Computed properties of VMo (P4/mmm)

VMo was modelled from Mo (Im-3m) by making a 3 + 3 superlattice of Mo and V (001) planes.

Structure relaxed by r2SCAN in a DFT program. Relaxed separately: the hybrid HSE06.

Computing times, on virtual CPUs of a shared AMD EPYC server
Method | k-points | One run
r2SCAN | 12×12×4 | 36 s on 1 CPU
HISS | 10×10×3 | 33 s on 4 CPUs
HSE06 | 10×10×3 | 30 s on 4 CPUs
One run is the wall time to compute the 6-atom cell from scratch, at fixed geometry with those k-points, plus any analysis of its bands, orbitals and charges, which differs between methods.

The plasma energy is the unscreened one, from the bands' slopes on the Fermi surface, which was sampled on a fine grid of its own, and not on the k-mesh. It is not the plasmon's energy, which is shifted by transitions between bands. Among metals that have been measured, Drude fits to optical data mostly come within 10% of such values for simple and noble metals. They are up to about 40% lower for transition metals and their compounds, and lower still for strongly correlated ones. The mean over directions is a root mean square. The resistivity is only the part that phonons cause in a perfect, ordered crystal, by the Boltzmann equation with harmonic phonons and no thermal expansion. In tests, half of 74 compounds measured 1.1 to 2 times r2SCAN's value, or 1.2 to 2.1 times PBEsol's, in part from their defects. A quarter measured more, carbides often several times as much, and a few about a third less than was computed. The mean over directions is the inverse of the mean conductivity, and is near a polycrystal's value. HSE06 tends to make a metal's bands too wide and its moments too large, so a GGA is often nearer to measurement.

Property | r2SCAN | HSE06
Formation energy (eV/atom) | −0.078 | −0.087
Volume per atom (Å³) | 14.42 | 14.19
Resistivity from phonons at 300 K (mean over directions), in μΩ cm | 10.86 | n/a
Drude plasma energy (mean over directions), in eV | 6.57 | n/a

It has no band gap in r2SCAN, and the states at the Fermi level are mainly V d and Mo d. It has none in HISS or HSE06 either.

At 0 K, r2SCAN finds no imaginary vibration in a supercell of 192 atoms.

The crystal is tetragonal (P4/mmm). Its primitive cell in JSON:
{"lattice_angstrom": [[3.0792, 0.0, 0.0], [0.0, 3.0792, 0.0], [0.0, 0.0, 9.123]], "species": ["V", "V", "V", "Mo", "Mo", "Mo"], "fractional": [[0.0, 0.0, 0.0057], [0.0, 0.0, 0.3277], [0.5, 0.5, 0.1667], [0.0, 0.0, 0.6667], [0.5, 0.5, 0.4923], [0.5, 0.5, 0.841]]}